Relaxed structures: Zn5STe4

In Zn5STe4, every S atom was replaced by O or Se. Each began in the structure of Zn5STe4, and the atoms and the lattice relaxed within its symmetry.

Zn5STe4 (I-4), relaxed in HSE06 (VASP):
{"group": "I-4", "cell": {"a": 9.486, "c": 5.993}, "sites": [["S", "2c", 0, 0.5, 0.25], ["Te", "8g", 0.1011, 0.7946, 0.7509], ["Zn", "2b", 0, 0, 0.5], ["Zn", "8g", 0.0924, 0.3146, 0.0243]]}

Zn5STe4 (I-4), relaxed in PBEsol (VASP):
{"group": "I-4", "cell": {"a": 9.365, "c": 5.925}, "sites": [["S", "2c", 0, 0.5, 0.25], ["Te", "8g", 0.1011, 0.7942, 0.751], ["Zn", "2b", 0, 0, 0.5], ["Zn", "8g", 0.0921, 0.3149, 0.0253]]}

Zn5STe4 (I-4), relaxed in LDA (GPAW):
{"group": "I-4", "cell": {"a": 9.225, "c": 5.837}, "sites": [["S", "2c", 0, 0.5, 0.25], ["Te", "8g", 0.1011, 0.7943, 0.751], ["Zn", "2b", 0, 0, 0.5], ["Zn", "8g", 0.092, 0.3148, 0.025]]}

Zn5STe4 (I-4), relaxed in optPBE-vdW (VASP):
{"group": "I-4", "cell": {"a": 9.576, "c": 6.058}, "sites": [["S", "2c", 0, 0.5, 0.25], ["Te", "8g", 0.1011, 0.7944, 0.751], ["Zn", "2b", 0, 0, 0.5], ["Zn", "8g", 0.0924, 0.3148, 0.0247]]}

Zn5STe4 (I-4), relaxed in rSCAN (GPAW):
{"group": "I-4", "cell": {"a": 9.401, "c": 5.946}, "sites": [["S", "2c", 0, 0.5, 0.25], ["Te", "8g", 0.1013, 0.7945, 0.7507], ["Zn", "2b", 0, 0, 0.5], ["Zn", "8g", 0.092, 0.3147, 0.0246]]}

Zn5STe4 (I-4), relaxed in WC (SIESTA):
{"group": "I-4", "cell": {"a": 9.449, "c": 5.976}, "sites": [["S", "2c", 0, 0.5, 0.25], ["Te", "8g", 0.1007, 0.794, 0.7519], ["Zn", "2b", 0, 0, 0.5], ["Zn", "8g", 0.0925, 0.3161, 0.0269]]}

Zn5OTe4 (I-4), relaxed in PBEsol (VASP):
{"group": "I-4", "cell": {"a": 9.082, "c": 5.743}, "sites": [["O", "2c", 0, 0.5, 0.25], ["Te", "8g", 0.1031, 0.7873, 0.7548], ["Zn", "2b", 0, 0, 0.5], ["Zn", "8g", 0.0836, 0.335, 0.0558]]}

Zn5OTe4 (I-4), relaxed in r2SCAN (VASP):
{"group": "I-4", "cell": {"a": 9.146, "c": 5.778}, "sites": [["O", "2c", 0, 0.5, 0.25], ["Te", "8g", 0.1037, 0.7878, 0.7536], ["Zn", "2b", 0, 0, 0.5], ["Zn", "8g", 0.0823, 0.335, 0.055]]}

Zn5OTe4 (I-4), relaxed in LDA (GPAW):
{"group": "I-4", "cell": {"a": 8.939, "c": 5.652}, "sites": [["O", "2c", 0, 0.5, 0.25], ["Te", "8g", 0.1032, 0.787, 0.7547], ["Zn", "2b", 0, 0, 0.5], ["Zn", "8g", 0.083, 0.3352, 0.0567]]}

Zn5SeTe4 (I-4), relaxed in HSE06 (VASP):
{"group": "I-4", "cell": {"a": 9.579, "c": 6.051}, "sites": [["Se", "2c", 0, 0.5, 0.25], ["Te", "8g", 0.1006, 0.7967, 0.7501], ["Zn", "2b", 0, 0, 0.5], ["Zn", "8g", 0.0953, 0.3084, 0.0148]]}

Zn5SeTe4 (I-4), relaxed in LDA (GPAW):
{"group": "I-4", "cell": {"a": 9.319, "c": 5.893}, "sites": [["Se", "2c", 0, 0.5, 0.25], ["Te", "8g", 0.1006, 0.7965, 0.7501], ["Zn", "2b", 0, 0, 0.5], ["Zn", "8g", 0.0952, 0.3083, 0.0147]]}

Zn5SeTe4 (I-4), relaxed in optPBE-vdW (VASP):
{"group": "I-4", "cell": {"a": 9.676, "c": 6.12}, "sites": [["Se", "2c", 0, 0.5, 0.25], ["Te", "8g", 0.1006, 0.7967, 0.7501], ["Zn", "2b", 0, 0, 0.5], ["Zn", "8g", 0.0954, 0.3082, 0.0145]]}

Zn5SeTe4 (I-4), relaxed in rSCAN (GPAW):
{"group": "I-4", "cell": {"a": 9.495, "c": 6.005}, "sites": [["Se", "2c", 0, 0.5, 0.25], ["Te", "8g", 0.1006, 0.7966, 0.7501], ["Zn", "2b", 0, 0, 0.5], ["Zn", "8g", 0.0952, 0.3084, 0.0147]]}

Zn5SeTe4 (I-4), relaxed in WC (SIESTA):
{"group": "I-4", "cell": {"a": 9.548, "c": 6.04}, "sites": [["Se", "2c", 0, 0.5, 0.25], ["Te", "8g", 0.1003, 0.7963, 0.7506], ["Zn", "2b", 0, 0, 0.5], ["Zn", "8g", 0.0955, 0.3089, 0.0158]]}

Zn5SeTe4 (I-4), held on the lattice of Zn5STe4, relaxed in HSE06 (VASP):
{"group": "I-4", "cell": {"a": 9.483, "c": 5.992}, "sites": [["Se", "2c", 0, 0.5, 0.25], ["Te", "8g", 0.1005, 0.7965, 0.7502], ["Zn", "2b", 0, 0, 0.5], ["Zn", "8g", 0.0952, 0.3085, 0.0152]]}

Zn5SeTe4 (I-4), held on the lattice of Zn5STe4, relaxed in PBEsol (VASP):
{"group": "I-4", "cell": {"a": 9.365, "c": 5.925}, "sites": [["Se", "2c", 0, 0.5, 0.25], ["Te", "8g", 0.1005, 0.7963, 0.7502], ["Zn", "2b", 0, 0, 0.5], ["Zn", "8g", 0.0951, 0.3084, 0.0155]]}

Zn5SeTe4 (I-4), held on the lattice of Zn5STe4, relaxed in r2SCAN (VASP):
{"group": "I-4", "cell": {"a": 9.434, "c": 5.966}, "sites": [["Se", "2c", 0, 0.5, 0.25], ["Te", "8g", 0.1011, 0.7963, 0.7494], ["Zn", "2b", 0, 0, 0.5], ["Zn", "8g", 0.0939, 0.3081, 0.0154]]}

Zn5SeTe4 (I-4), held on the lattice of Zn5STe4, relaxed in LDA (GPAW):
{"group": "I-4", "cell": {"a": 9.225, "c": 5.836}, "sites": [["Se", "2c", 0, 0.5, 0.25], ["Te", "8g", 0.1005, 0.7964, 0.7502], ["Zn", "2b", 0, 0, 0.5], ["Zn", "8g", 0.0951, 0.3083, 0.0152]]}
